Relaxed structures: K2HfF6

Biaxial strain was applied to K2HfF6 in the (001) plane. Positive strain is tensile. Indices refer to the conventional cell of the ordered crystal (C2/c). The atoms and the rest of the lattice relaxed, so that the only stress is the imposed one.

K2HfF6 (C2/c), relaxed in PBEsol (Quantum ESPRESSO):
{"group": "C2/c", "cell": {"a": 6.516, "b": 11.4, "c": 6.845, "beta": 90.43}, "sites": [["F", "8f", 0.033, 0.0983, 0.4543], ["F", "8f", 0.1898, 0.1924, 0.775], ["F", "8f", 0.2101, 0.4865, 0.7815], ["Hf", "4e", 0, 0.0478, 0.75], ["K", "8f", 0.0193, 0.3431, 0.5029]]}

K2HfF6 (C2/c), -1% biaxial strain in the (001) plane, relaxed in PBEsol (Quantum ESPRESSO):
{"group": "C2/c", "cell": {"a": 6.451, "b": 11.286, "c": 6.893, "beta": 90.53}, "sites": [["F", "8f", 0.038, 0.0988, 0.9557], ["F", "8f", 0.1915, 0.1916, 0.2782], ["F", "8f", 0.2089, 0.4839, 0.2854], ["Hf", "4e", 0, 0.0463, 0.25], ["K", "8f", 0.022, 0.3426, 0.0033]]}

K2HfF6 (C2/c), +1% biaxial strain in the (001) plane, relaxed in PBEsol (Quantum ESPRESSO):
{"group": "C2/c", "cell": {"a": 6.582, "b": 11.514, "c": 6.798, "beta": 90.31}, "sites": [["F", "8f", 0.0266, 0.0978, 0.9528], ["F", "8f", 0.1881, 0.1935, 0.2705], ["F", "8f", 0.2113, 0.4893, 0.2761], ["Hf", "4e", 0, 0.0494, 0.25], ["K", "8f", 0.0156, 0.3437, 0.0023]]}

K2HfF6 (C2/c), +2% biaxial strain in the (001) plane, relaxed in PBEsol (Quantum ESPRESSO):
{"group": "C2/c", "cell": {"a": 6.647, "b": 11.628, "c": 6.748, "beta": 90.14}, "sites": [["F", "8f", 0.0101, 0.0975, 0.9512], ["F", "8f", 0.1864, 0.1957, 0.258], ["F", "8f", 0.2123, 0.4929, 0.2599], ["Hf", "4e", 0, 0.0517, 0.25], ["K", "8f", 0.006, 0.3443, 0.001]]}

K2HfF6 (C2/c), +2% biaxial strain in the (001) plane, other dimensions held, relaxed in PBEsol (Quantum ESPRESSO):
{"group": "C2/c", "cell": {"a": 6.647, "b": 11.628, "c": 6.844, "beta": 90.45}, "sites": [["F", "8f", 0.0253, 0.0968, 0.4539], ["F", "8f", 0.1864, 0.1918, 0.7699], ["F", "8f", 0.2136, 0.4892, 0.7742], ["Hf", "4e", 0, 0.0489, 0.75], ["K", "8f", 0.0147, 0.3433, 0.5027]]}
